Computed properties of MoWFe6Si4 (I4/mmm)

This crystal was built from WFe3Si2 (P4/mmm) by replacing 50% of the W by Mo in an ordered pattern.

The geometry is from r2SCAN (VASP, 450 eV cutoff) under symmetry constraints. Single-point runs followed with MS2 (GPAW). Values from PBEsol (GPAW) and the machine-learned potential SevenNet-l3i5 follow a separate relaxation.

Computing times, on virtual CPUs of a shared Intel Xeon server
Method | k-points | One run
r2SCAN (VASP) | 9×9×9 | not given
PBEsol (GPAW) | 9×9×9 | 5.8 min on 8 CPUs
MS2 (GPAW) | 9×9×9 | 20 min on 8 CPUs
SevenNet-l3i5 | n/a | 1 s on 1 CPU
One run is the wall time to compute the 12-atom cell from scratch, at fixed geometry with those k-points, plus any analysis of its bands, orbitals and charges, which differs between methods.

The properties listed below are for a state with no moment on Fe. Optical values are for the mean permittivity over polarisations, from direct transitions, broadened by 0.1 eV or more, and lack excitons, local fields and phonons. They have a k-mesh of their own (12×12×12), which can leave them a few per cent off. Free electrons have Gaussian fillings of 0.2 eV here, and an assumed damping of 0.1 eV. In tests on known metals, the reflectance of orange or red light was typically 5 points off, but up to 30 in coloured ones such as copper and gold. In tests on known crystals, the index and extinction at 193 nm were typically 0.1 off, and at times 0.6. The density of states is a broadened average over interpolated bands, and can be 20% or more from the value at the Fermi level itself.

Tetragonal, I4/mmm (No. 139), with a = 3.844 Å, c = 17.952 Å
Si 4e (0, 0, 0.1724), 4e (0, 0, 0.3274)
Fe 4d (0, 1/2, 1/4), 8g (0, 1/2, 0.0996)
Mo 2a (0, 0, 0)
W 2b (0, 0, 1/2)

Formation energy (eV/atom): r2SCAN gives −0.109, PBEsol gives −0.430, SevenNet-l3i5 gives −0.280
Volume per atom (Å³): r2SCAN gives 11.05, PBEsol gives 11.11, SevenNet-l3i5 gives 11.77
Reflectance at 589 nm (%): r2SCAN gives 57.2, PBEsol gives 56.4
Refractive index at 589 nm: r2SCAN gives 4.60, PBEsol gives 3.80
Extinction coefficient at 193 nm: r2SCAN gives 1.98, PBEsol gives 2.03
Bulk modulus (GPa): SevenNet-l3i5 gives 210
Density of states within 0.4 eV of E_F (states/eV per atom): r2SCAN gives 0.50, PBEsol gives 0.64, MS2 gives 0.44

It has no band gap in r2SCAN, and the states at the Fermi level are mainly Fe d. In VASP, PBEsol gives a refractive index at 589 nm of 4.14 (while in GPAW it gives 3.80) and an extinction coefficient at 193 nm of 2.23 (while in GPAW it gives 2.03).

At 0 K, SevenNet-l3i5 finds no imaginary vibration in a supercell of 48 atoms.